RuOs3Te4Se4 (C2/m)

RuOs3Te4Se4 was modelled from FeTeSe (P2/m) by replacing Fe by Os, then replacing 25% of the Os by Ru in an ordered pattern.

r2SCAN: meta-GGA DFT (VASP), gave the structure
HSE06: hybrid DFT (VASP), at the r2SCAN geometry
PBEsol: plane-wave DFT (GPAW), relaxed for itself
PET-MAD-S 1.6: machine-learned potential, relaxed for itself

Computing times, on virtual CPUs of a shared Intel Xeon server
Method | k-points | One run
r2SCAN (VASP) | 4×4×4 | not given
r2SCAN (GPAW) | 4×4×4 | 5.3 min on 8 CPUs
PBEsol (GPAW) | 4×4×4 | 2.2 min on 4 CPUs
TPSS (VASP) | 4×4×4 | not given
MN15-L (VASP) | 4×4×4 | not given
B3PW91 (VASP) | 2×2×2 | not given
HSE06 (VASP) | 2×2×2 | not given
PET-MAD-S 1.6 | n/a | under 1 s on 1 CPU
PBEsol+DMFT (w2dynamics) | 6×6×6 | not given
One run is the wall time to compute the 12-atom cell from scratch, at fixed geometry with those k-points, plus any analysis of its bands, orbitals and charges, which differs between methods. DMFT's k-points and times are for primitive cells, which can have fewer atoms, and one run covers its bands and all the iterations of its loop.

Spin-orbit coupling is left out of the properties listed below, though the crystal holds Os and Te.

{"space_group": "C2/m (No. 12)", "abc_angstrom": [10.317, 7.899, 7.863], "angles": [90, 127.71, 90], "sites": [["Ru", "2a", 0, 0, 0], ["Os", "2b", 0, 0.5, 0], ["Os", "4h", 0, 0.2505, 0.5], ["Se", "8j", 0.4289, 0.2493, 0.1332], ["Te", "4i", 0.2063, 0, 0.6365], ["Te", "4i", 0.2929, 0, 0.3616]]}

Method | Band gap (eV) | Formation energy (eV/atom) | Volume per atom (Å³) | Bulk modulus (GPa)
r2SCAN | 0.02 | −0.205 | 21.12 | n/a
HSE06 | 0.47 | n/a | n/a | n/a
PBEsol | 0.04 | −0.165 | 20.53 | n/a
PET-MAD-S 1.6 | n/a | −0.200 | 21.22 | 113

The hybrid B3PW91 in the program VASP disagrees on the band gap, giving 0.84 eV. Dynamical mean-field theory (PBEsol+DMFT in w2dynamics; U = 4.7 eV and J = 0.62 eV on Ru d; a static U of 3 eV on Se p and 2 eV on Te p) describes the paramagnet at 600 K. Such results depend on U and J, and some true Mott insulators stay metals. The paramagnet is a semimetal, or has a gap too narrow to survive at this temperature. It has no large unscreened d moment.

At 0 K, PET-MAD-S 1.6 finds no imaginary vibration in a supercell of 48 atoms.